Computed properties of LiNa2SbI6 (P4/m)

This crystal was built from LiAg2SbI6 (P4/m; itself made from CsSnI3 by substitution) by replacing Ag by Na.

How was it computed?
We optimised the atoms and lattice with plane-wave PBE in VASP, keeping the symmetry. We then ran the hybrid HSE06 (VASP) on the result. For comparison we relaxed it with the machine-learned potential SevenNet-l3i5+D3(BJ).

Computing times, on virtual CPUs of a shared server
Method | k-points | One run
PBE (VASP) | 3×3×5 | not given
MS2 (GPAW) | 3×3×5 | 5.9 min on 2 CPUs
HSE06 (VASP) | 2×2×3 | not given
SevenNet-l3i5+D3(BJ) | n/a | under 1 s on 1 CPU
One run is the wall time to compute the 10-atom cell from scratch, at fixed geometry with those k-points, plus any analysis of its bands, orbitals and charges, which differs between methods.

A machine-learned potential finds that this structure, once disturbed, distorts and gains at least 79 meV per atom. Spin-orbit coupling is left out of the properties listed below, though the crystal holds I. The formation energy's elemental references include the I2 molecule.

Where are the atoms?
The crystal is tetragonal (P4/m). Its primitive cell in fractional coordinates:
a, b, c = 8.253, 8.253, 5.859 Å; α, β, γ = 90°, 90°, 90°
Li 0 0 0.5
Na 0 0.5 0
Na 0.5 0 0
Sb 0.5 0.5 0.5
I 0.8271 0.6654 0.5
I 0.6654 0.1729 0.5
I 0.5 0.5 0
I 0 0 0
I 0.1729 0.3346 0.5
I 0.3346 0.8271 0.5

What does the calculation predict?
Property | Method and value
Band gap (eV) | PBE gives 0.23, HSE06 gives 0.47
Formation energy (eV/atom) | PBE gives −0.885, SevenNet-l3i5+D3(BJ) gives −1.025
Volume per atom (Å³) | PBE gives 39.91, SevenNet-l3i5+D3(BJ) gives 36.68
Bulk modulus (GPa) | PBE gives 13, SevenNet-l3i5+D3(BJ) gives 19

The PBE gap is so narrow that the bands may be crossed or inverted.

What is known of its stability?
At 0 K, PBE finds it unstable, with imaginary vibration at the zone centre (down to 70i cm⁻¹).